Relaxed structures: TiMoMn4

In TiMoMn4, one Ti atom in 4 was replaced by Sc, Nb or Ag. All runs used one cell of 24 atoms, in which the atoms and the lattice relaxed.

TiMoMn4 (F-43m), relaxed in OFR2 (VASP):
{"group": "F-43m", "cell": {"a": 6.625}, "sites": [["Mn", "16e", 0.1262, 0.1262, 0.3738], ["Mo", "4d", 0.25, 0.25, 0.75], ["Ti", "4a", 0, 0, 0]]}

Sc substituting for Ti in TiMoMn4 (F-43m), 1 in 4, relaxed in r2SCAN (our DFT code):
{"group": "P-43m", "cell": {"a": 6.672}, "sites": [["Mn", "4e", 0.3741, 0.3741, 0.3741], ["Mn", "12i", 0.1278, 0.1278, 0.3773], ["Mo", "4e", 0.2526, 0.2526, 0.7474], ["Sc", "1a", 0, 0, 0], ["Ti", "3c", 0, 0.5, 0.5]]}

Sc substituting for Ti in TiMoMn4 (F-43m), 1 in 4, relaxed in PBEsol (our DFT code):
{"group": "P-43m", "cell": {"a": 6.639}, "sites": [["Mn", "4e", 0.3741, 0.3741, 0.3741], ["Mn", "12i", 0.1277, 0.1277, 0.3772], ["Mo", "4e", 0.2526, 0.2526, 0.7474], ["Sc", "1a", 0, 0, 0], ["Ti", "3c", 0, 0.5, 0.5]]}

Sc substituting for Ti in TiMoMn4 (F-43m), 1 in 4, relaxed in OFR2 (VASP):
{"group": "P-43m", "cell": {"a": 6.649}, "sites": [["Mn", "4e", 0.3742, 0.3742, 0.3742], ["Mn", "12i", 0.1277, 0.1277, 0.3773], ["Mo", "4e", 0.2527, 0.2527, 0.7473], ["Sc", "1a", 0, 0, 0], ["Ti", "3c", 0, 0.5, 0.5]]}

Sc substituting for Ti in TiMoMn4 (F-43m), 1 in 4, relaxed in HSE06 (our DFT code):
{"group": "P-43m", "cell": {"a": 6.632}, "sites": [["Mn", "4e", 0.372, 0.372, 0.372], ["Mn", "12i", 0.1283, 0.1283, 0.3838], ["Mo", "4e", 0.2514, 0.2514, 0.7486], ["Sc", "1a", 0, 0, 0], ["Ti", "3c", 0, 0.5, 0.5]]}

Nb substituting for Ti in TiMoMn4 (F-43m), 1 in 4, relaxed in r2SCAN (our DFT code):
{"group": "P-43m", "cell": {"a": 6.661}, "sites": [["Mn", "4e", 0.3733, 0.3733, 0.3733], ["Mn", "12i", 0.127, 0.127, 0.3756], ["Mo", "4e", 0.2514, 0.2514, 0.7486], ["Nb", "1a", 0, 0, 0], ["Ti", "3c", 0, 0.5, 0.5]]}

Nb substituting for Ti in TiMoMn4 (F-43m), 1 in 4, relaxed in PBEsol (our DFT code):
{"group": "P-43m", "cell": {"a": 6.629}, "sites": [["Mn", "4e", 0.3734, 0.3734, 0.3734], ["Mn", "12i", 0.1269, 0.1269, 0.3756], ["Mo", "4e", 0.2514, 0.2514, 0.7486], ["Nb", "1a", 0, 0, 0], ["Ti", "3c", 0, 0.5, 0.5]]}

Nb substituting for Ti in TiMoMn4 (F-43m), 1 in 4, relaxed in OFR2 (VASP):
{"group": "P-43m", "cell": {"a": 6.638}, "sites": [["Mn", "4e", 0.3734, 0.3734, 0.3734], ["Mn", "12i", 0.1269, 0.1269, 0.3755], ["Mo", "4e", 0.2513, 0.2513, 0.7487], ["Nb", "1a", 0, 0, 0], ["Ti", "3c", 0, 0.5, 0.5]]}

Nb substituting for Ti in TiMoMn4 (F-43m), 1 in 4, relaxed in HSE06 (our DFT code):
{"group": "P-43m", "cell": {"a": 6.614}, "sites": [["Mn", "4e", 0.3725, 0.3725, 0.3725], ["Mn", "12i", 0.1271, 0.1271, 0.3771], ["Mo", "4e", 0.2507, 0.2507, 0.7493], ["Nb", "1a", 0, 0, 0], ["Ti", "3c", 0, 0.5, 0.5]]}

Ag substituting for Ti in TiMoMn4 (F-43m), 1 in 4, relaxed in r2SCAN (our DFT code):
{"group": "P-43m", "cell": {"a": 6.646}, "sites": [["Ag", "1a", 0, 0, 0], ["Mn", "4e", 0.3749, 0.3749, 0.3749], ["Mn", "12i", 0.1254, 0.1254, 0.3736], ["Mo", "4e", 0.2466, 0.2466, 0.7534], ["Ti", "3c", 0, 0.5, 0.5]]}

Ag substituting for Ti in TiMoMn4 (F-43m), 1 in 4, relaxed in PBEsol (our DFT code):
{"group": "P-43m", "cell": {"a": 6.615}, "sites": [["Ag", "1a", 0, 0, 0], ["Mn", "4e", 0.375, 0.375, 0.375], ["Mn", "12i", 0.1258, 0.1258, 0.3739], ["Mo", "4e", 0.2475, 0.2475, 0.7525], ["Ti", "3c", 0, 0.5, 0.5]]}

Ag substituting for Ti in TiMoMn4 (F-43m), 1 in 4, relaxed in OFR2 (VASP):
{"group": "P-43m", "cell": {"a": 6.623}, "sites": [["Ag", "1a", 0, 0, 0], ["Mn", "4e", 0.375, 0.375, 0.375], ["Mn", "12i", 0.1255, 0.1255, 0.3738], ["Mo", "4e", 0.2469, 0.2469, 0.7531], ["Ti", "3c", 0, 0.5, 0.5]]}

Ag substituting for Ti in TiMoMn4 (F-43m), 1 in 4, relaxed in HSE06 (our DFT code):
{"group": "P-43m", "cell": {"a": 6.606}, "sites": [["Ag", "1a", 0, 0, 0], ["Mn", "4e", 0.3759, 0.3759, 0.3759], ["Mn", "12i", 0.1239, 0.1239, 0.3744], ["Mo", "4e", 0.2444, 0.2444, 0.7556], ["Ti", "3c", 0, 0.5, 0.5]]}
